Computed properties of La6BiO12 (R-3)

The starting structure is a calculated one from the Alexandria database (agm006123136).

Method
Structure relaxed by r2SCAN in a DFT program. Relaxed separately: the hybrid HSE06, PBEsol and the machine-learned potential MACE-MPA-0.

Computing times, on virtual CPUs of a shared Intel Xeon server
Method | k-points | One run
r2SCAN | 5×5×5 | 3 min on 2 CPUs
PBEsol | 5×5×5 | 2.9 min on 1 CPU
r2SCAN (second run) | 5×5×5 | 1.7 min on 2 CPUs
HSE06 | 5×5×5 | 2.7 min on 8 CPUs
HISS | 5×5×5 | 1.8 min on 8 CPUs
MACE-MPA-0 | n/a | under 1 s on 1 CPU
One run is the wall time to compute the 19-atom cell from scratch, at fixed geometry with those k-points, plus any analysis of its bands, orbitals and charges, which differs between methods.

HSE06 tends to make a metal's bands too wide and its moments too large, so a GGA is often nearer to measurement. The density of states is a broadened average over interpolated bands, and can be 20% or more from the value at the Fermi level itself.

Structure
data_La6BiO12
_symmetry_space_group_name_H-M 'R-3'
_symmetry_Int_Tables_number 148
_cell_length_a 10.462
_cell_length_b 10.462
_cell_length_c 9.963
_cell_angle_alpha 90
_cell_angle_beta 90
_cell_angle_gamma 120
loop_
_atom_site_label
_atom_site_fract_x
_atom_site_fract_y
_atom_site_fract_z
O1 0.1073 0.4773 0.0699
O2 0.1931 0.1506 0.1085
La1 0.2847 0.4098 0.0154
Bi1 0 0 0

Properties
Property | r2SCAN | HSE06 | PBEsol | MACE-MPA-0
Formation energy (eV/atom) | −3.124 | −2.922 | −2.947 | −3.108
Volume per atom (Å³) | 16.57 | 16.40 | 16.20 | 16.67
Bulk modulus (GPa) | n/a | n/a | n/a | 113
Density of states within 0.4 eV of E_F (states/eV per atom) | 0.86 | 0.70 | 0.85 | n/a
Highest phonon at Γ (cm⁻¹) | 556 | n/a | 545 | 566

It has no band gap in r2SCAN, and the states at the Fermi level are mainly O p. It has none in HSE06 or HISS either.

Stability
At 0 K, r2SCAN finds no imaginary vibration at the zone centre.